Computed properties of IrCu2Al (P2/m)

This crystal was modelled from PtCu2Al (P2/m; itself made from Cu by substitution) by replacing Pt by Ir.

Method
r2SCAN: meta-GGA DFT (our DFT code), gave the structure
PBEsol: plane-wave DFT (our DFT code), relaxed for itself

Computing times, on virtual CPUs of a shared AMD EPYC server
Method | k-points | One run
r2SCAN (our DFT code) | 9×13×9 | 76 s on 1 CPU
PBEsol (our DFT code) | 9×13×9 | 44 s on 1 CPU
r2SCAN-L (VASP) | 9×13×9 | not given
r2SCAN+SOC (our DFT code) | 9×13×9 | 59 s on 2 CPUs
HSE06 (our DFT code) | 7×11×7 | 76 s on 2 CPUs
HSEsol (our DFT code) | 7×11×7 | 80 s on 2 CPUs
One run is the wall time to compute the 4-atom cell from scratch, at fixed geometry with those k-points, plus any analysis of its bands, orbitals and charges, which differs between methods.

The plasma energy is the unscreened one, from the bands' slopes on the Fermi surface, which was sampled on a fine grid of its own, and not on the k-mesh. It is not the plasmon's energy, which is shifted by transitions between bands. Among metals that have been measured, Drude fits to optical data mostly come within 10% of such values for simple and noble metals. They are up to about 40% lower for transition metals and their compounds, and lower still for strongly correlated ones. The mean over directions is a root mean square. Spin-orbit coupling can matter with Ir: in tests on metals with 5d elements, it lowered the plasma energy by 5% typically and 17% at most. The product ρλ of resistivity and mean free path follows from the Fermi surface alone, which was sampled on a fine grid of its own, and not on the k-mesh. It assumes one mean free path λ for all electrons, and gives neither ρ nor λ by itself. The smaller it is, the less resistivity a thin film's or wire's surfaces add. As a guide to real films it is rough: among metals that have been measured, fits to resistivity against thickness match it for some, and are larger for most, at times tenfold. The mean over directions is a harmonic one. Spin-orbit coupling can matter with Ir: in tests on W and Pt, it raised ρλ by 10 to 25%.

Structure
{"space_group": "P2/m (No. 10)", "abc_angstrom": [4.17, 2.883, 4.34], "angles": [90, 101.32, 90], "sites": [["Al", "1a", 0, 0, 0], ["Cu", "1f", 0, 0.5, 0.5], ["Cu", "1g", 0.5, 0, 0.5], ["Ir", "1e", 0.5, 0.5, 0]]}

Properties
Formation energy (eV/atom): r2SCAN gives −0.354, PBEsol gives −0.315
Volume per atom (Å³): r2SCAN gives 12.79, PBEsol gives 12.69
Drude plasma energy (mean over directions), in eV: r2SCAN gives 6.13, PBEsol gives 5.94
Resistivity times mean free path, ρλ (mean over directions), in 10⁻¹⁶ Ω m²: r2SCAN gives 10.3, PBEsol gives 10.4

It has no band gap in r2SCAN, and the states at the Fermi level are mainly Ir d and Cu d. It has none in HSE06 or HSEsol either.

Stability
At 0 K, the machine-learned potential PET-OMAD-S finds no imaginary vibration in a supercell of 64 atoms.